Relaxed structures: TaCo3

Biaxial strain was applied to TaCo3 in the (111) plane. Positive strain is tensile. The atoms and the rest of the lattice relaxed, so that the only stress is the imposed one.

TaCo3 (Pm-3m), -3% biaxial strain in the (111) plane, relaxed in PBEsol (VASP):
{"group": "R-3m", "cell": {"a": 4.921, "c": 6.319}, "sites": [["Co", "9e", 0, 0.5, 0], ["Ta", "3a", 0, 0, 0]]}

TaCo3 (Pm-3m), -1.5% biaxial strain in the (111) plane, relaxed in PBEsol (VASP):
{"group": "R-3m", "cell": {"a": 4.998, "c": 6.266}, "sites": [["Co", "9e", 0, 0.5, 0], ["Ta", "3a", 0, 0, 0]]}

TaCo3 (Pm-3m), +1.5% biaxial strain in the (111) plane, relaxed in PBEsol (VASP):
{"group": "R-3m", "cell": {"a": 5.15, "c": 6.162}, "sites": [["Co", "9e", 0, 0.5, 0], ["Ta", "3a", 0, 0, 0]]}

TaCo3 (Pm-3m), +3% biaxial strain in the (111) plane, relaxed in PBEsol (VASP):
{"group": "R-3m", "cell": {"a": 5.226, "c": 6.11}, "sites": [["Co", "9e", 0, 0.5, 0], ["Ta", "3a", 0, 0, 0]]}

TaCo3 (Pm-3m), +3% biaxial strain in the (111) plane, other dimensions held, relaxed in PBEsol (VASP):
{"group": "R-3m", "cell": {"a": 5.226, "c": 6.214}, "sites": [["Co", "9e", 0, 0.5, 0], ["Ta", "3a", 0, 0, 0]]}
